Relaxed structures: TiCo2Al

A uniaxial stress strained TiCo2Al along [110]. Positive strain is tensile. The atoms and the rest of the lattice relaxed, so that the only stress is the imposed one.

TiCo2Al (Fm-3m), -1% uniaxial strain along [110], spin-polarized, relaxed in r2SCAN:
{"group": "Immm", "cell": {"a": 4.06, "b": 4.106, "c": 5.82}, "sites": [["Al", "2c", 0, 0, 0.5], ["Co", "4j", 0, 0.5, 0.2501], ["Ti", "2a", 0, 0, 0]]}

TiCo2Al (Fm-3m), -1% uniaxial strain along [110], spin-polarized, relaxed in PBEsol:
{"group": "Immm", "cell": {"a": 4.034, "b": 4.078, "c": 5.788}, "sites": [["Al", "2c", 0, 0, 0.5], ["Co", "4j", 0, 0.5, 0.2502], ["Ti", "2a", 0, 0, 0]]}

TiCo2Al (Fm-3m), +1% uniaxial strain along [110], spin-polarized, relaxed in r2SCAN:
{"group": "Immm", "cell": {"a": 4.096, "b": 4.142, "c": 5.78}, "sites": [["Al", "2c", 0, 0, 0.5], ["Co", "4j", 0, 0.5, 0.2501], ["Ti", "2a", 0, 0, 0]]}

TiCo2Al (Fm-3m), +1% uniaxial strain along [110], spin-polarized, relaxed in PBEsol:
{"group": "Immm", "cell": {"a": 4.071, "b": 4.115, "c": 5.737}, "sites": [["Al", "2c", 0, 0, 0.5], ["Co", "4j", 0, 0.5, 0.2502], ["Ti", "2a", 0, 0, 0]]}

TiCo2Al (Fm-3m), +2% uniaxial strain along [110], spin-polarized, relaxed in r2SCAN:
{"group": "Immm", "cell": {"a": 4.092, "b": 4.183, "c": 5.762}, "sites": [["Al", "2c", 0, 0, 0.5], ["Co", "4j", 0, 0.5, 0.2502], ["Ti", "2a", 0, 0, 0]]}

TiCo2Al (Fm-3m), +2% uniaxial strain along [110], spin-polarized, relaxed in PBEsol:
{"group": "Immm", "cell": {"a": 4.068, "b": 4.156, "c": 5.714}, "sites": [["Al", "2c", 0, 0, 0.5], ["Co", "4j", 0, 0.5, 0.2503], ["Ti", "2a", 0, 0, 0]]}

TiCo2Al (Fm-3m), +2% uniaxial strain along [110], other dimensions held, spin-polarized, relaxed in r2SCAN:
{"group": "Immm", "cell": {"a": 4.101, "b": 4.183, "c": 5.799}, "sites": [["Al", "2c", 0, 0, 0.5], ["Co", "4j", 0, 0.5, 0.2501], ["Ti", "2a", 0, 0, 0]]}

TiCo2Al (Fm-3m), +2% uniaxial strain along [110], other dimensions held, spin-polarized, relaxed in PBEsol:
{"group": "Immm", "cell": {"a": 4.075, "b": 4.156, "c": 5.762}, "sites": [["Al", "2c", 0, 0, 0.5], ["Co", "4j", 0, 0.5, 0.2503], ["Ti", "2a", 0, 0, 0]]}
